Relaxed structures: W

The outermost plane of W on both faces of a (001) film of W was replaced by Ti, Mo or Ta. The film has 9 atoms in its cell. They relaxed, at the in-plane lattice that an earlier step gave it.

A (001) film of W, about 14 Å thick, relaxed in PBE (GPAW):
9
Lattice="3.1827 0 0 0 3.1827 0 0 0 25.7366" pbc="T T F"
W 1.591 1.591 6.669
W 0 0 8.076
W 1.591 1.591 9.709
W 0 0 11.281
W 1.591 1.591 12.868
W 0 0 14.455
W 1.591 1.591 16.027
W 0 0 17.661
W 1.591 1.591 19.067

A (001) film of W, about 14 Å thick, relaxed in PBEsol (VASP):
9
Lattice="3.1827 0 0 0 3.1827 0 0 0 25.7366" pbc="T T F"
W 1.591 1.591 6.817
W 0 0 8.172
W 1.591 1.591 9.779
W 0 0 11.314
W 1.591 1.591 12.868
W 0 0 14.422
W 1.591 1.591 15.958
W 0 0 17.565
W 1.591 1.591 18.92

A (001) film of W, about 14 Å thick, with Ti for the outermost W, relaxed in PBE (GPAW):
9
Lattice="3.1827 0 0 0 3.1827 0 0 0 25.4102" pbc="T T F"
Ti 1.591 1.591 6.424
W 0 0 7.93
W 1.591 1.591 9.512
W 0 0 11.131
W 1.591 1.591 12.705
W 0 0 14.279
W 1.591 1.591 15.898
W 0 0 17.48
Ti 1.591 1.591 18.986

A (001) film of W, about 14 Å thick, with Ti for the outermost W, relaxed in PBEsol (VASP):
9
Lattice="3.1827 0 0 0 3.1827 0 0 0 25.4102" pbc="T T F"
Ti 1.591 1.591 6.575
W 0 0 8.033
W 1.591 1.591 9.581
W 0 0 11.167
W 1.591 1.591 12.705
W 0 0 14.243
W 1.591 1.591 15.829
W 0 0 17.377
Ti 1.591 1.591 18.835

A (001) film of W, about 14 Å thick, with Mo for the outermost W, relaxed in PBE (GPAW):
9
Lattice="3.1827 0 0 0 3.1827 0 0 0 25.4102" pbc="T T F"
Mo 1.591 1.591 6.513
W 0 0 7.911
W 1.591 1.591 9.544
W 0 0 11.118
W 1.591 1.591 12.705
W 0 0 14.293
W 1.591 1.591 15.866
W 0 0 17.499
Mo 1.591 1.591 18.897

A (001) film of W, about 14 Å thick, with Mo for the outermost W, relaxed in PBEsol (VASP):
9
Lattice="3.1827 0 0 0 3.1827 0 0 0 25.4102" pbc="T T F"
Mo 1.591 1.591 6.65
W 0 0 8.01
W 1.591 1.591 9.614
W 0 0 11.15
W 1.591 1.591 12.705
W 0 0 14.26
W 1.591 1.591 15.796
W 0 0 17.4
Mo 1.591 1.591 18.76

A (001) film of W, about 14 Å thick, with Ta for the outermost W, relaxed in PBE (GPAW):
9
Lattice="3.1827 0 0 0 3.1827 0 0 0 25.4102" pbc="T T F"
Ta 1.591 1.591 6.378
W 0 0 7.926
W 1.591 1.591 9.521
W 0 0 11.128
W 1.591 1.591 12.705
W 0 0 14.282
W 1.591 1.591 15.889
W 0 0 17.485
Ta 1.591 1.591 19.032

A (001) film of W, about 14 Å thick, with Ta for the outermost W, relaxed in PBEsol (VASP):
9
Lattice="3.1827 0 0 0 3.1827 0 0 0 25.4102" pbc="T T F"
Ta 1.591 1.591 6.53
W 0 0 8.024
W 1.591 1.591 9.594
W 0 0 11.163
W 1.591 1.591 12.705
W 0 0 14.247
W 1.591 1.591 15.816
W 0 0 17.386
Ta 1.591 1.591 18.88
